Relaxed structures from a DFT study of Ru on Li's site in LiTaO3 (R3c)

They can include metastable forms and reference structures, such as a clean host or a free molecule. Learned potentials proposed many of the starting structures, and made any amorphous part.

A periodic cell (Li15O48RuTa16, charge +1), relaxed in r2SCAN:
80
Lattice="5.1374 -8.8982 0 -5.1374 -8.8982 0 -5.1374 -2.9661 -9.201" pbc="T T T"
Li -2.567 -16.318 -9.177
Li -5.13 -11.865 -9.178
Li -2.564 -7.41 -9.177
Ru 0.012 -11.862 -8.794
Ta -5.137 -14.83 -8.499
Ta -7.733 -10.395 -8.507
Ta -2.56 -10.39 -8.504
Ta -5.132 -5.913 -8.506
O -4.265 -19.373 -7.463
O -4.117 -16.131 -7.535
O -6.774 -15.06 -7.539
O -1.617 -15.012 -7.522
O -4.517 -13.289 -7.543
O -1.628 -11.792 -7.467
O -6.736 -11.689 -7.518
O -4.205 -10.601 -7.537
O -1.915 -8.878 -7.527
O -7.079 -8.848 -7.543
O -4.126 -7.238 -7.534
O -4.368 -4.409 -7.471
Li -2.62 -13.402 -6.851
Li -5.139 -8.898 -6.888
Li -7.626 -13.367 -6.847
Li -0.022 -8.818 -6.843
Ta -2.557 -16.338 -6.205
Ta -5.128 -11.853 -6.199
Ta -2.585 -7.416 -6.2
Ta 0.001 -11.866 -6.086
O -3.589 -17.62 -5.225
O -3.198 -14.776 -5.241
O -6.148 -13.182 -5.237
O -0.958 -13.216 -5.166
O -3.495 -12.093 -5.224
O -0.685 -10.355 -5.165
O -5.774 -10.326 -5.246
O -3.575 -8.737 -5.241
O -6.057 -7.626 -5.238
O -0.922 -7.634 -5.234
O -3.186 -5.874 -5.228
O -3.485 -3.121 -5.164
Li -2.546 -19.236 -4.583
Li -5.134 -14.831 -4.604
Li -2.612 -10.387 -4.582
Li -5.107 -5.968 -4.585
Ta -2.586 -13.391 -3.889
Ta -5.137 -8.899 -3.89
Ta -0.023 -8.869 -3.885
Ta -2.534 -4.443 -3.885
O -1.655 -18.009 -2.956
O -4.122 -10.226 -2.954
O -4.49 -7.354 -2.958
O -1.585 -14.69 -2.894
O -4.213 -13.564 -2.911
O 0.937 -13.554 -2.927
O -1.928 -11.828 -2.933
O 0.999 -10.207 -2.922
O -1.653 -9.076 -2.896
O 0.637 -7.36 -2.913
O -1.555 -5.763 -2.908
O -1.892 -2.923 -2.899
Li -5.108 -11.863 -2.302
Li 0.002 -11.864 -2.29
Li -2.58 -7.393 -2.305
Li 2.561 -7.437 -2.301
Ta 0.023 -14.801 -1.623
Ta -2.547 -10.428 -1.632
Ta 2.532 -10.379 -1.625
Ta -0.001 -5.936 -1.568
O 1.937 -8.835 -0.651
O -0.944 -16.189 -0.623
O -0.642 -13.299 -0.643
O -3.583 -11.705 -0.649
O 1.574 -11.703 -0.637
O -0.922 -10.584 -0.638
O -3.263 -8.88 -0.631
O -1.017 -7.25 -0.606
O 1.653 -6.151 -0.605
O -3.482 -6.147 -0.646
O -0.628 -4.387 -0.611
O -0.916 -1.618 -0.62

A periodic cell (Li15O48RuTa16, charge +3, atomic moments summing to 1.9 μB), relaxed in r2SCAN:
80
Lattice="5.1374 -8.8982 0 -5.1374 -8.8982 0 -5.1374 -2.9661 -9.201" pbc="T T T"
Li -7.653 -16.27 -9.171
Li -2.633 -16.293 -9.171
Li -5.113 -11.932 -9.183
Ru 0.002 -11.843 -8.894
Ta -5.138 -14.828 -8.468
Ta -7.57 -10.341 -8.516
Ta -2.679 -10.299 -8.499
Ta -5.168 -6.076 -8.525
O -4.232 -19.503 -7.587
O -1.553 -11.718 -7.576
O -4.502 -4.348 -7.62
O -4.115 -16.144 -7.522
O -6.787 -15.051 -7.523
O -1.639 -15.038 -7.515
O -4.505 -13.28 -7.53
O -6.706 -11.702 -7.513
O -4.228 -10.568 -7.503
O -7.046 -8.855 -7.51
O -1.92 -8.852 -7.523
O -4.141 -7.26 -7.507
Li -5.137 -17.75 -6.903
Li -7.677 -13.36 -6.915
Li -2.603 -13.374 -6.909
Li -5.137 -8.892 -6.744
Ta -2.581 -16.314 -6.163
Ta -5.131 -11.88 -6.16
Ta -2.558 -7.405 -6.162
Ta -0.01 -11.857 -6.05
O -3.6 -17.645 -5.231
O -3.209 -14.779 -5.206
O -6.141 -13.19 -5.203
O -0.967 -13.219 -5.19
O -3.473 -12.092 -5.223
O -5.761 -10.334 -5.226
O -0.687 -10.344 -5.186
O -3.577 -8.72 -5.224
O -6.07 -7.635 -5.221
O -0.92 -7.623 -5.2
O -3.203 -5.854 -5.233
O -3.485 -3.131 -5.195
Li -5.134 -14.83 -4.651
Li -2.635 -10.374 -4.581
Li -7.666 -10.329 -4.589
Li -5.109 -5.992 -4.593
Ta -2.573 -13.383 -3.876
Ta -5.137 -8.899 -3.875
Ta -0.021 -8.879 -3.875
Ta -2.534 -4.438 -3.881
O -1.652 -18.016 -2.936
O -1.58 -14.68 -2.87
O -4.224 -13.55 -2.912
O 0.938 -13.542 -2.906
O -1.923 -11.831 -2.915
O -4.114 -10.22 -2.939
O 0.998 -10.208 -2.902
O -1.64 -9.091 -2.879
O 0.657 -7.359 -2.915
O -4.5 -7.347 -2.942
O -1.563 -5.779 -2.912
O -1.908 -2.925 -2.886
Li -2.6 -7.412 -2.351
Li -2.554 -16.347 -2.341
Li -5.113 -11.833 -2.348
Li 0.001 -11.855 -2.242
Ta 0.007 -5.938 -1.656
Ta 0.062 -14.776 -1.628
Ta -2.554 -10.449 -1.621
Ta 2.518 -10.365 -1.614
O -0.886 -16.249 -0.571
O -0.62 -13.312 -0.615
O -3.6 -11.716 -0.634
O 1.571 -11.679 -0.611
O -0.941 -10.599 -0.613
O -3.324 -8.886 -0.606
O 1.949 -8.812 -0.638
O -0.979 -7.286 -0.635
O -3.465 -6.162 -0.631
O 1.663 -6.113 -0.627
O -0.679 -4.407 -0.637
O -0.886 -1.578 -0.589

A periodic cell (Li15O48RuTa16, charge -1), relaxed in r2SCAN:
80
Lattice="5.1374 -8.8982 0 -5.1374 -8.8982 0 -5.1374 -2.9661 -9.201" pbc="T T T"
Li -7.672 -7.44 -9.192
Li -5.096 -11.812 -9.135
Li -2.594 -7.48 -9.147
Ru -0.016 -11.849 -8.769
Ta -5.152 -14.821 -8.509
Ta -7.772 -10.437 -8.545
Ta -5.124 -5.825 -8.529
Ta -2.422 -10.531 -8.377
O -7.089 -8.84 -7.559
O -4.264 -19.35 -7.455
O -4.11 -16.117 -7.539
O -6.775 -15.044 -7.53
O -1.602 -14.965 -7.521
O -4.534 -13.302 -7.521
O -6.794 -11.708 -7.51
O -4.291 -10.629 -7.545
O -1.902 -8.855 -7.533
O -4.118 -7.208 -7.538
O -4.29 -4.39 -7.461
Li -5.132 -8.894 -7.074
Li -5.144 -17.691 -6.833
Li -2.687 -13.416 -6.783
O -2.057 -11.511 -6.763
Li -2.488 -4.465 -6.794
Ta -2.529 -16.34 -6.235
Ta -0.126 -11.873 -6.212
Ta -5.168 -11.814 -6.209
Ta -2.61 -7.433 -6.225
O -6.223 -13.199 -5.271
O -3.576 -8.77 -5.254
O -3.547 -17.595 -5.225
O -3.212 -14.788 -5.242
O -1.001 -13.271 -5.193
O -5.848 -10.322 -5.218
O -0.545 -10.301 -5.152
O -6.039 -7.611 -5.241
O -0.917 -7.599 -5.239
O -3.211 -5.924 -5.197
O -3.693 -12.149 -5.059
O -3.567 -3.175 -5.139
Li -2.537 -10.48 -4.912
Li 2.497 -10.381 -4.655
Li -5.108 -5.961 -4.6
Li -0.038 -5.888 -4.571
Ta -2.578 -13.418 -3.889
Ta -5.151 -8.909 -3.897
Ta -0.018 -8.833 -3.918
Ta -2.568 -4.428 -3.92
O -1.88 -11.843 -2.984
O -1.638 -9.086 -2.969
O -1.649 -17.975 -2.916
O -1.6 -14.723 -2.865
O -4.183 -13.57 -2.859
O 0.91 -13.573 -2.908
O -4.147 -10.231 -2.935
O 1.015 -10.167 -2.895
O -4.494 -7.377 -2.942
O 0.656 -7.344 -2.895
O -1.551 -5.733 -2.902
O -1.9 -2.918 -2.895
Li 0.015 -11.848 -2.364
Li -5.111 -11.893 -2.34
Li -2.549 -7.405 -2.315
Li 2.528 -7.416 -2.173
Ta -2.526 -10.427 -1.691
Ta 0.013 -14.81 -1.617
Ta 2.519 -10.388 -1.64
Ta 0.043 -5.933 -1.524
O -3.027 -8.829 -0.768
O -0.887 -10.623 -0.677
O -0.938 -16.202 -0.582
O -0.66 -13.334 -0.613
O -3.554 -11.68 -0.647
O 1.588 -11.722 -0.636
O -0.986 -7.216 -0.562
O 1.663 -6.203 -0.572
O -3.488 -6.133 -0.642
O -0.599 -4.365 -0.589
O -0.907 -1.606 -0.637
O 1.972 -8.888 -0.545

A periodic cell (Li15O48RuTa16, atomic moments summing to 1 μB), relaxed in r2SCAN:
80
Lattice="5.1374 -8.8982 0 -5.1374 -8.8982 0 -5.1374 -2.9661 -9.201" pbc="T T T"
Li -5.153 -11.849 -9.181
Li -7.685 -7.433 -9.169
Li -2.586 -7.42 -9.188
Ru 0 -11.838 -8.772
Ta -5.148 -14.829 -8.502
Ta -7.792 -10.422 -8.513
Ta -2.54 -10.436 -8.456
Ta -5.125 -5.877 -8.505
O -4.123 -16.122 -7.529
O -6.78 -15.054 -7.531
O -1.615 -15 -7.516
O -4.537 -13.288 -7.536
O -6.766 -11.692 -7.51
O -4.25 -10.585 -7.535
O -1.92 -8.881 -7.512
O -7.096 -8.843 -7.545
O -4.129 -7.232 -7.53
O -4.278 -19.339 -7.421
O -4.345 -4.417 -7.448
O -1.783 -11.761 -7.278
Li -5.158 -8.893 -6.941
Li -7.628 -13.365 -6.816
Li -2.671 -13.428 -6.812
Li -0.03 -8.797 -6.831
Ta -2.546 -16.345 -6.221
Ta -5.145 -11.835 -6.205
Ta -2.599 -7.424 -6.206
Ta -0.035 -11.872 -6.109
O -3.578 -17.617 -5.224
O -3.206 -14.782 -5.243
O -6.165 -13.179 -5.238
O -0.963 -13.235 -5.158
O -3.535 -12.099 -5.197
O -5.8 -10.324 -5.231
O -0.668 -10.349 -5.157
O -3.579 -8.743 -5.234
O -6.053 -7.623 -5.232
O -0.921 -7.623 -5.238
O -3.192 -5.887 -5.215
O -3.508 -3.136 -5.157
Li -2.574 -19.252 -4.592
Li -2.594 -10.396 -4.6
Li -5.108 -5.965 -4.58
Li -0.002 -5.917 -4.588
Ta -2.588 -13.396 -3.889
Ta -5.144 -8.902 -3.887
Ta -0.014 -8.858 -3.898
Ta -2.544 -4.444 -3.884
O -1.911 -11.838 -2.954
O -4.129 -10.232 -2.951
O -1.656 -17.998 -2.937
O -1.593 -14.699 -2.888
O -4.214 -13.562 -2.904
O 0.926 -13.559 -2.921
O 1.005 -10.2 -2.918
O -1.647 -9.095 -2.946
O -4.492 -7.363 -2.944
O 0.64 -7.357 -2.904
O -1.558 -5.757 -2.904
O -1.898 -2.921 -2.893
Li -5.11 -11.88 -2.292
Li -0.003 -11.863 -2.309
Li -2.559 -7.415 -2.284
Li 2.547 -7.426 -2.267
Ta 0.011 -14.81 -1.615
Ta -2.539 -10.419 -1.646
Ta 2.525 -10.383 -1.617
Ta 0.005 -5.935 -1.541
O -0.901 -10.605 -0.654
O -3.092 -8.84 -0.723
O -0.974 -16.169 -0.614
O -0.652 -13.307 -0.631
O -3.577 -11.696 -0.638
O 1.578 -11.711 -0.628
O 1.93 -8.846 -0.62
O -1.007 -7.225 -0.581
O 1.647 -6.156 -0.587
O -3.488 -6.132 -0.638
O -0.623 -4.373 -0.604
O -0.924 -1.619 -0.618

A periodic cell (Li15O48RuTa16, charge +2, atomic moments summing to 1 μB), relaxed in r2SCAN:
80
Lattice="5.1374 -8.8982 0 -5.1374 -8.8982 0 -5.1374 -2.9661 -9.201" pbc="T T T"
Li -7.672 -16.286 -9.169
Li -2.601 -16.31 -9.164
Li -5.117 -11.899 -9.176
Ru -0.016 -11.825 -8.853
Ta -5.138 -14.829 -8.478
Ta -7.632 -10.362 -8.518
Ta -2.629 -10.336 -8.488
Ta -5.148 -6.029 -8.506
O -4.459 -4.371 -7.576
O -4.245 -19.458 -7.54
O -4.118 -16.141 -7.521
O -6.782 -15.054 -7.524
O -1.629 -15.035 -7.512
O -4.509 -13.283 -7.532
O -6.717 -11.693 -7.511
O -1.609 -11.736 -7.498
O -4.226 -10.576 -7.517
O -1.913 -8.859 -7.52
O -7.059 -8.848 -7.527
O -4.132 -7.258 -7.511
Li -7.668 -13.363 -6.884
Li -2.61 -13.389 -6.876
Li -0.002 -8.847 -6.863
Li -5.143 -8.897 -6.807
Ta -2.574 -16.323 -6.173
Ta -5.133 -11.872 -6.171
Ta -2.556 -7.412 -6.164
Ta -0.02 -11.873 -6.073
O -3.592 -17.642 -5.227
O -3.204 -14.778 -5.218
O -6.147 -13.187 -5.215
O -0.966 -13.227 -5.176
O -3.483 -12.091 -5.22
O -0.678 -10.353 -5.173
O -5.767 -10.333 -5.227
O -3.569 -8.729 -5.223
O -6.064 -7.633 -5.224
O -0.911 -7.629 -5.212
O -3.197 -5.867 -5.229
O -3.493 -3.14 -5.192
Li -2.542 -19.243 -4.58
Li -5.132 -14.831 -4.619
Li -2.616 -10.383 -4.57
Li -5.108 -5.982 -4.584
Ta -2.576 -13.377 -3.874
Ta -5.136 -8.898 -3.876
Ta -0.014 -8.886 -3.87
Ta -2.539 -4.439 -3.879
O -1.649 -18.015 -2.935
O -1.585 -14.68 -2.876
O -4.223 -13.553 -2.913
O 0.933 -13.546 -2.917
O -1.926 -11.826 -2.921
O -4.116 -10.22 -2.937
O 1.005 -10.208 -2.903
O -1.637 -9.087 -2.885
O 0.652 -7.358 -2.91
O -4.495 -7.348 -2.947
O -1.562 -5.772 -2.909
O -1.903 -2.924 -2.889
Li 0.001 -11.854 -2.263
Li -5.106 -11.846 -2.323
Li -2.592 -7.407 -2.319
Li 2.576 -7.445 -2.312
Ta 0.041 -14.788 -1.621
Ta -2.558 -10.426 -1.607
Ta 2.538 -10.372 -1.602
Ta 0.01 -5.936 -1.621
O -0.932 -16.205 -0.61
O -0.628 -13.302 -0.623
O -3.593 -11.713 -0.637
O 1.578 -11.689 -0.612
O -0.929 -10.595 -0.619
O -3.263 -8.865 -0.621
O 1.944 -8.818 -0.64
O -0.986 -7.263 -0.618
O -3.472 -6.147 -0.635
O 1.653 -6.121 -0.609
O -0.658 -4.387 -0.631
O -0.9 -1.581 -0.58

A periodic cell (Li15O48RuTa16, charge +5, atomic moments summing to 1.9 μB), relaxed in r2SCAN:
80
Lattice="5.1374 -8.8982 0 -5.1374 -8.8982 0 -5.1374 -2.9661 -9.201" pbc="T T T"
Li -2.615 -7.465 -9.18
Li -7.647 -7.426 -9.162
Ta -5.138 -14.831 -8.445
Ta -2.633 -10.429 -8.397
Ta -7.729 -10.315 -8.408
Ta -5.087 -5.92 -8.426
Li -5.136 -8.867 -7.671
O -1.606 -15.028 -7.471
O -6.736 -11.68 -7.486
O -4.258 -10.584 -7.461
O -1.92 -8.89 -7.495
O -7.058 -8.833 -7.472
O -4.106 -7.254 -7.482
O -4.199 -19.432 -7.397
O -4.138 -16.145 -7.438
O -6.773 -15.023 -7.44
O -4.493 -13.307 -7.449
O -1.646 -11.709 -7.368
O -4.445 -4.447 -7.387
Li -2.567 -13.377 -6.879
Li -7.687 -13.322 -6.897
Li -0.022 -8.887 -6.873
Ta -0.007 -11.873 -6.263
Ta -2.619 -16.292 -6.181
Ta -5.135 -11.924 -6.195
Ta -2.521 -7.369 -6.208
O -3.223 -14.763 -5.188
O -6.157 -13.216 -5.202
O -3.474 -8.819 -5.174
O -0.905 -7.637 -5.191
O -3.525 -17.586 -5.124
O -1.008 -13.119 -5.098
O -3.564 -12.065 -5.122
O -5.873 -10.376 -5.14
O -0.561 -10.374 -5.09
O -6.039 -7.541 -5.144
O -3.191 -5.956 -5.119
O -3.553 -3.212 -5.095
Li -2.686 -19.308 -4.801
Li -2.464 -10.48 -4.848
Li -5.11 -5.821 -4.841
Li -0.004 -5.942 -4.548
Ta -5.094 -8.91 -4.251
Ta -2.602 -13.429 -3.885
Ta -0.052 -8.839 -3.877
Ta -2.483 -4.428 -3.899
Li 0.015 -11.832 -3.434
O -4.209 -13.558 -2.85
O 0.927 -13.523 -2.895
O -1.914 -11.825 -2.91
O 1.033 -10.198 -2.888
O 0.631 -7.353 -2.868
O -1.564 -5.757 -2.857
O -1.586 -14.687 -2.8
O -1.639 -9.089 -2.801
O -1.901 -2.927 -2.818
O -1.438 -17.974 -2.675
O -4.253 -10.1 -2.712
O -4.533 -7.51 -2.709
Li -2.52 -7.361 -2.301
Li 2.478 -7.393 -2.299
Li 0.021 -3.017 -2.277
Ta 0.047 -14.595 -1.636
Ta -2.416 -10.536 -1.627
Ta 2.396 -10.476 -1.59
Ta -0.011 -5.93 -1.564
Ru -5.147 -8.858 -1.382
O -3.555 -11.675 -0.58
O -3.47 -8.93 -0.589
O 1.975 -8.87 -0.584
O -1.065 -7.226 -0.555
O -3.551 -6.158 -0.568
O -0.862 -1.501 -0.555
O -0.851 -16.348 -0.546
O -0.7 -13.326 -0.487
O 1.605 -11.751 -0.49
O -0.92 -10.549 -0.499
O 1.628 -6.203 -0.537
O -0.597 -4.384 -0.541
Li -0.035 -8.848 -0.006

A periodic cell (Li15O48RuTa16, charge +4, atomic moments summing to 2.8 μB), relaxed in r2SCAN:
80
Lattice="5.1374 -8.8982 0 -5.1374 -8.8982 0 -5.1374 -2.9661 -9.201" pbc="T T T"
Li -7.646 -16.264 -9.171
Li -2.639 -16.286 -9.173
Li -5.117 -11.937 -9.181
Ru 0.004 -11.866 -8.934
Ta -5.138 -14.828 -8.46
Ta -7.557 -10.324 -8.508
Ta -2.689 -10.282 -8.504
Ta -5.161 -6.089 -8.509
O -4.257 -19.545 -7.615
O -1.494 -11.714 -7.61
O -4.518 -4.335 -7.616
O -4.111 -16.145 -7.521
O -6.788 -15.053 -7.52
O -1.638 -15.032 -7.513
O -4.504 -13.279 -7.528
O -6.71 -11.7 -7.511
O -4.215 -10.572 -7.496
O -7.045 -8.854 -7.499
O -1.914 -8.854 -7.522
O -4.139 -7.265 -7.501
Li -5.136 -17.754 -6.915
Li -7.672 -13.358 -6.918
Li -2.597 -13.369 -6.918
Li -5.133 -8.895 -6.732
Ta -2.586 -16.314 -6.159
Ta -5.126 -11.883 -6.158
Ta -2.558 -7.399 -6.158
Ta 0 -11.867 -6.013
O -3.608 -17.645 -5.23
O -3.218 -14.784 -5.196
O -6.134 -13.191 -5.193
O -0.963 -13.232 -5.181
O -3.466 -12.099 -5.221
O -5.754 -10.336 -5.227
O -0.697 -10.346 -5.184
O -3.577 -8.714 -5.224
O -6.075 -7.637 -5.221
O -0.92 -7.617 -5.193
O -3.197 -5.847 -5.228
O -3.47 -3.119 -5.183
Li -5.136 -14.829 -4.655
Li -2.645 -10.372 -4.599
Li -7.656 -10.317 -4.604
Li -5.102 -6.003 -4.604
Ta -2.585 -13.406 -3.881
Ta -5.138 -8.897 -3.879
Ta -0.038 -8.858 -3.882
Ta -2.513 -4.434 -3.88
O -1.658 -18.018 -2.943
O -1.581 -14.682 -2.862
O -4.225 -13.55 -2.902
O 0.944 -13.535 -2.901
O -1.915 -11.843 -2.908
O -4.109 -10.22 -2.941
O 0.98 -10.212 -2.904
O -1.646 -9.086 -2.865
O 0.653 -7.36 -2.904
O -4.5 -7.346 -2.944
O -1.562 -5.779 -2.902
O -1.901 -2.922 -2.87
Li -2.559 -16.348 -2.361
Li -5.11 -11.834 -2.365
Li -2.6 -7.403 -2.367
Li 0.002 -11.859 -2.232
Ta -2.538 -10.488 -1.655
Ta 2.469 -10.355 -1.65
Ta 0.076 -14.756 -1.649
Ta 0.002 -5.934 -1.648
O -0.87 -16.295 -0.586
O -0.616 -13.317 -0.612
O -3.608 -11.7 -0.622
O 1.572 -11.669 -0.609
O -0.952 -10.599 -0.608
O -3.398 -8.89 -0.591
O 1.957 -8.814 -0.627
O -0.986 -7.289 -0.63
O -3.472 -6.173 -0.62
O 1.665 -6.109 -0.624
O -0.679 -4.399 -0.63
O -0.863 -1.513 -0.587

A periodic cell (Li15O48RuTa16, charge +6, atomic moments summing to 0.9 μB), relaxed in r2SCAN:
80
Lattice="5.1374 -8.8982 0 -5.1374 -8.8982 0 -5.1374 -2.9661 -9.201" pbc="T T T"
Li -2.615 -7.463 -9.18
Li -7.642 -7.411 -9.181
Ta -5.136 -14.833 -8.445
Ta -2.627 -10.425 -8.403
Ta -7.699 -10.287 -8.384
Ta -5.076 -5.945 -8.411
Li -5.109 -8.878 -7.653
O -4.124 -16.151 -7.455
O -1.598 -15.022 -7.47
O -4.477 -13.314 -7.457
O -6.729 -11.687 -7.505
O -4.25 -10.594 -7.467
O -1.927 -8.886 -7.495
O -7.025 -8.815 -7.465
O -4.104 -7.258 -7.484
O -4.185 -19.425 -7.402
O -6.771 -15.021 -7.441
O -1.642 -11.71 -7.38
O -4.441 -4.431 -7.424
Li -2.553 -13.374 -6.892
Li -7.689 -13.315 -6.909
Li -0.022 -8.886 -6.887
Ta -0.008 -11.869 -6.277
Ta -2.623 -16.29 -6.178
Ta -5.123 -11.945 -6.212
Ta -2.509 -7.365 -6.201
O -3.234 -14.767 -5.193
O -6.157 -13.216 -5.21
O -5.888 -10.389 -5.17
O -3.482 -8.815 -5.178
O -0.899 -7.628 -5.194
O -3.53 -17.585 -5.125
O -1.008 -13.126 -5.119
O -3.562 -12.067 -5.119
O -0.563 -10.37 -5.104
O -6.044 -7.547 -5.133
O -3.191 -5.958 -5.114
O -3.561 -3.22 -5.101
Li -2.465 -10.478 -4.886
Li -2.698 -19.315 -4.815
Li -5.11 -5.829 -4.848
Li -0.009 -5.936 -4.538
Ta -5.111 -8.948 -4.279
Ta -2.597 -13.442 -3.907
Ta -0.06 -8.833 -3.889
Ta -2.482 -4.423 -3.907
Li 0.031 -11.855 -3.465
O -4.189 -13.56 -2.851
O 0.934 -13.539 -2.89
O -1.872 -11.851 -2.916
O 1.003 -10.211 -2.902
O 0.621 -7.358 -2.868
O -1.549 -5.741 -2.864
O -1.577 -14.7 -2.81
O -1.657 -9.08 -2.799
O -1.902 -2.909 -2.827
O -1.429 -17.977 -2.683
O -4.236 -10.108 -2.727
O -4.571 -7.546 -2.676
Li 2.464 -7.386 -2.291
Li -2.486 -7.328 -2.309
Li 0.026 -3.03 -2.301
Ta -2.385 -10.567 -1.669
Ta 0.027 -14.589 -1.632
Ta 2.361 -10.469 -1.623
Ta -0.003 -5.922 -1.57
Ru -5.124 -8.875 -1.391
O -3.566 -11.641 -0.592
O -3.552 -8.934 -0.558
O 1.982 -8.858 -0.609
O -1.073 -7.218 -0.564
O -3.547 -6.198 -0.59
O -0.591 -4.357 -0.56
O -0.862 -1.42 -0.572
O -0.834 -16.359 -0.541
O -0.702 -13.328 -0.48
O 1.602 -11.741 -0.502
O -0.919 -10.555 -0.507
O 1.631 -6.199 -0.541
Li -0.043 -8.843 -0.019

A periodic cell (Li15O48RuTa16, charge +5, atomic moments summing to 1.9 μB), relaxed in r2SCAN:
80
Lattice="5.1374 -8.8982 0 -5.1374 -8.8982 0 -5.1374 -2.9661 -9.201" pbc="T T T"
Li -5.158 -11.946 -9.161
Ru -0.004 -11.913 -8.968
Ta -5.133 -14.843 -8.483
Ta -7.556 -10.309 -8.514
Ta -2.695 -10.27 -8.548
Ta -5.136 -6.135 -8.517
O -1.443 -11.703 -7.655
O -4.256 -19.576 -7.636
O -6.791 -15.076 -7.551
O -6.702 -11.708 -7.551
O -4.52 -4.362 -7.631
O -4.105 -16.161 -7.547
O -1.632 -15.033 -7.543
O -4.502 -13.298 -7.544
O -4.2 -10.592 -7.52
O -7.023 -8.864 -7.507
O -1.902 -8.874 -7.537
O -4.136 -7.314 -7.522
Li -5.13 -17.78 -6.978
Li -7.652 -13.375 -6.967
Li -2.604 -13.394 -6.941
Li -5.118 -8.926 -6.733
Ta -2.585 -16.324 -6.188
Ta -5.119 -11.895 -6.184
Ta -2.555 -7.408 -6.183
Ta 0.023 -11.878 -6.023
O -5.741 -10.345 -5.255
O -3.193 -5.856 -5.254
O -3.61 -17.651 -5.25
O -3.222 -14.795 -5.225
O -6.133 -13.195 -5.214
O -0.958 -13.239 -5.203
O -3.461 -12.112 -5.239
O -0.697 -10.356 -5.214
O -3.578 -8.719 -5.243
O -6.079 -7.647 -5.238
O -0.92 -7.611 -5.206
O -3.455 -3.114 -5.189
Li -5.139 -14.823 -4.699
Li -2.651 -10.378 -4.698
Li -7.638 -10.308 -4.693
Li -5.094 -6.016 -4.639
Ta -2.587 -13.441 -3.919
Ta -5.141 -8.904 -3.904
Ta -0.056 -8.85 -3.925
Ta -2.508 -4.443 -3.906
O -1.67 -18.04 -2.974
O -4.115 -10.231 -2.952
O -4.498 -7.361 -2.964
O -1.577 -14.699 -2.888
O -4.219 -13.574 -2.93
O 0.953 -13.552 -2.923
O -1.9 -11.874 -2.918
O 0.937 -10.245 -2.936
O -1.658 -9.095 -2.881
O 0.655 -7.389 -2.914
O -1.557 -5.792 -2.93
O -1.892 -2.94 -2.866
Li -5.1 -11.872 -2.461
Li -2.555 -16.355 -2.425
Li -2.594 -7.401 -2.424
Li 0.001 -11.912 -2.246
Ta 0.08 -14.769 -1.677
Ta -2.517 -10.529 -1.722
Ta 2.403 -10.366 -1.732
Ta -0.01 -5.952 -1.677
O -1 -7.299 -0.652
O 1.667 -6.112 -0.653
O -0.675 -4.411 -0.653
O -0.862 -16.325 -0.614
O -0.61 -13.328 -0.641
O -3.632 -11.685 -0.644
O 1.565 -11.677 -0.637
O -0.972 -10.609 -0.617
O -3.49 -8.884 -0.605
O 1.979 -8.844 -0.632
O -3.476 -6.188 -0.63
O -0.858 -1.45 -0.589
Li -2.493 -13.294 -0.013
Li 2.503 -13.309 -0.031

A periodic cell (Li15O48RuTa16, charge -1), relaxed in r2SCAN:
80
Lattice="5.1374 -8.8982 0 -5.1374 -8.8982 0 -5.1374 -2.9661 -9.201" pbc="T T T"
Li -5.138 -11.861 -9.193
Li -2.526 -7.41 -9.097
Ta -5.088 -14.788 -8.559
Ta -2.545 -10.416 -8.463
Ta -7.703 -10.366 -8.416
Ta -5.114 -5.911 -8.433
O -4.089 -16.13 -7.565
O -6.739 -15.081 -7.516
O -1.634 -15.013 -7.504
O -4.477 -13.289 -7.503
O -1.602 -11.732 -7.45
O -4.197 -10.606 -7.502
O -1.918 -8.881 -7.497
O -6.995 -8.834 -7.455
O -4.133 -7.278 -7.503
O -4.182 -19.437 -7.415
O -6.701 -11.697 -7.441
O -4.442 -4.434 -7.432
Li -2.522 -4.494 -6.866
Li -2.56 -13.366 -6.844
Li -5.098 -8.898 -6.847
Li 0.012 -8.84 -6.841
Ta -2.608 -16.304 -6.204
Ta -5.112 -11.903 -6.177
Ta -0.002 -11.859 -6.209
Ta -2.584 -7.43 -6.162
O -3.701 -17.596 -5.318
O -3.215 -14.765 -5.212
O -6.119 -13.212 -5.193
O -0.991 -13.187 -5.192
O -3.484 -12.06 -5.173
O -5.802 -10.369 -5.21
O -0.676 -10.351 -5.2
O -3.641 -8.719 -5.195
O -6.085 -7.551 -5.183
O -0.963 -7.617 -5.182
O -3.204 -5.877 -5.203
O -3.512 -3.175 -5.17
Li -2.662 -19.246 -4.717
Li 0.007 -14.792 -4.597
Li -2.593 -10.339 -4.579
Li 0.015 -5.959 -4.511
Ta -2.53 -13.351 -3.862
Ta -5.349 -8.925 -3.91
Ta -0.042 -8.932 -3.865
Ta -2.553 -4.44 -3.877
O -2.103 -17.937 -3.356
O -1.53 -14.694 -2.902
O -4.178 -13.579 -2.903
O 0.941 -13.593 -2.89
O -1.911 -11.827 -2.879
O -4.233 -10.365 -2.866
O 0.917 -10.246 -2.892
O -1.723 -9.122 -2.946
O 0.584 -7.374 -2.908
O -1.561 -5.741 -2.871
O -1.901 -2.901 -2.919
O -4.431 -7.462 -2.804
Li 2.481 -7.365 -2.342
Li 0.035 -11.845 -2.236
Li -2.491 -7.413 -2.249
Li -0.028 -3.103 -2.235
Ta 2.676 -10.231 -1.719
Ta 0.045 -14.841 -1.556
Ta -2.635 -10.396 -1.576
Ru -5.118 -9.031 -1.49
Ta 0.029 -5.929 -1.531
O 1.937 -8.803 -0.662
O -0.965 -16.234 -0.597
O -0.625 -13.333 -0.605
O -3.536 -11.732 -0.553
O 1.588 -11.617 -0.631
O -0.939 -10.603 -0.612
O -3.468 -6.115 -0.557
O 1.697 -6.127 -0.605
O -0.618 -4.379 -0.612
O -0.893 -1.725 -0.577
O -2.96 -8.785 -0.546
O -0.932 -7.203 -0.525
Li 2.583 -13.245 0
